Relaxed structures: AgZn4

One point defect at a time was put into AgZn4: Zn vacancy (next to 12 Zn); Ag vacancy. The perfect cell has 25 atoms. Its lattice was held, and the atoms relaxed.

AgZn4 (I4/mmm), relaxed in r2SCAN:
{"group": "I4/mmm", "cell": {"a": 2.761, "c": 19.4}, "sites": [["Ag", "2a", 0, 0, 0], ["Zn", "4e", 0, 0, 0.2021], ["Zn", "4e", 0, 0, 0.3937]]}

AgZn4 (I4/mmm), relaxed in PBEsol:
{"group": "I4/mmm", "cell": {"a": 2.749, "c": 19.235}, "sites": [["Ag", "2a", 0, 0, 0], ["Zn", "4e", 0, 0, 0.2017], ["Zn", "4e", 0, 0, 0.3946]]}

AgZn4 (I4/mmm), relaxed in r2SCAN+D3(BJ)-ATM:
{"group": "I4/mmm", "cell": {"a": 2.75, "c": 19.301}, "sites": [["Ag", "2a", 0, 0, 0], ["Zn", "4e", 0, 0, 0.2021], ["Zn", "4e", 0, 0, 0.3937]]}

A neutral Zn vacancy (next to 12 Zn) in AgZn4 (I4/mmm), 25-atom cell, relaxed in r2SCAN:
{"group": "I4", "cell": {"a": 6.175, "c": 19.4}, "sites": [["Ag", "2a", 0, 0, 0.5926], ["Ag", "8c", 0.0993, 0.7002, 0.1015], ["Zn", "2a", 0, 0, 0.2094], ["Zn", "2a", 0, 0, 0.8001], ["Zn", "2a", 0, 0, 0.9968], ["Zn", "8c", 0.0921, 0.6983, 0.8983], ["Zn", "8c", 0.0978, 0.7024, 0.7054], ["Zn", "8c", 0.1021, 0.7067, 0.3039], ["Zn", "8c", 0.1027, 0.7069, 0.4916]]}

A neutral Zn vacancy (next to 12 Zn) in AgZn4 (I4/mmm), 25-atom cell, relaxed in PBEsol:
{"group": "I4", "cell": {"a": 6.147, "c": 19.235}, "sites": [["Ag", "2a", 0, 0, 0.5937], ["Ag", "8c", 0.0993, 0.7002, 0.1011], ["Zn", "2a", 0, 0, 0.208], ["Zn", "2a", 0, 0, 0.8001], ["Zn", "2a", 0, 0, 0.9971], ["Zn", "8c", 0.0941, 0.6981, 0.8986], ["Zn", "8c", 0.0975, 0.702, 0.7047], ["Zn", "8c", 0.1015, 0.7072, 0.3038], ["Zn", "8c", 0.1017, 0.7067, 0.4924]]}

A neutral Zn vacancy (next to 12 Zn) in AgZn4 (I4/mmm), 25-atom cell, relaxed in r2SCAN+D3(BJ)-ATM:
{"group": "I4", "cell": {"a": 6.148, "c": 19.301}, "sites": [["Ag", "2a", 0, 0, 0.5932], ["Ag", "8c", 0.0994, 0.7002, 0.1013], ["Zn", "2a", 0, 0, 0.2092], ["Zn", "2a", 0, 0, 0.8002], ["Zn", "2a", 0, 0, 0.9967], ["Zn", "8c", 0.093, 0.6983, 0.8983], ["Zn", "8c", 0.0979, 0.7021, 0.7055], ["Zn", "8c", 0.1017, 0.7069, 0.304], ["Zn", "8c", 0.1022, 0.7072, 0.4915]]}

A neutral Ag vacancy in AgZn4 (I4/mmm), 25-atom cell, relaxed in r2SCAN:
{"group": "I4/m", "cell": {"a": 6.175, "c": 19.4}, "sites": [["Ag", "8h", 0.1194, 0.6937, 0.5], ["Zn", "4e", 0, 0, 0.1996], ["Zn", "4e", 0, 0, 0.3975], ["Zn", "16i", 0.0979, 0.7024, 0.1036], ["Zn", "16i", 0.1, 0.7025, 0.2984]]}

A neutral Ag vacancy in AgZn4 (I4/mmm), 25-atom cell, relaxed in PBEsol:
{"group": "I4/m", "cell": {"a": 6.147, "c": 19.235}, "sites": [["Ag", "8h", 0.1161, 0.6944, 0.5], ["Zn", "4e", 0, 0, 0.1995], ["Zn", "4e", 0, 0, 0.3981], ["Zn", "16i", 0.0978, 0.7032, 0.1026], ["Zn", "16i", 0.0998, 0.7022, 0.2988]]}

A neutral Ag vacancy in AgZn4 (I4/mmm), 25-atom cell, relaxed in r2SCAN+D3(BJ)-ATM:
{"group": "I4/m", "cell": {"a": 6.148, "c": 19.301}, "sites": [["Ag", "8h", 0.1205, 0.6935, 0.5], ["Zn", "4e", 0, 0, 0.1999], ["Zn", "4e", 0, 0, 0.3976], ["Zn", "16i", 0.0978, 0.7026, 0.1037], ["Zn", "16i", 0.1, 0.7024, 0.2984]]}
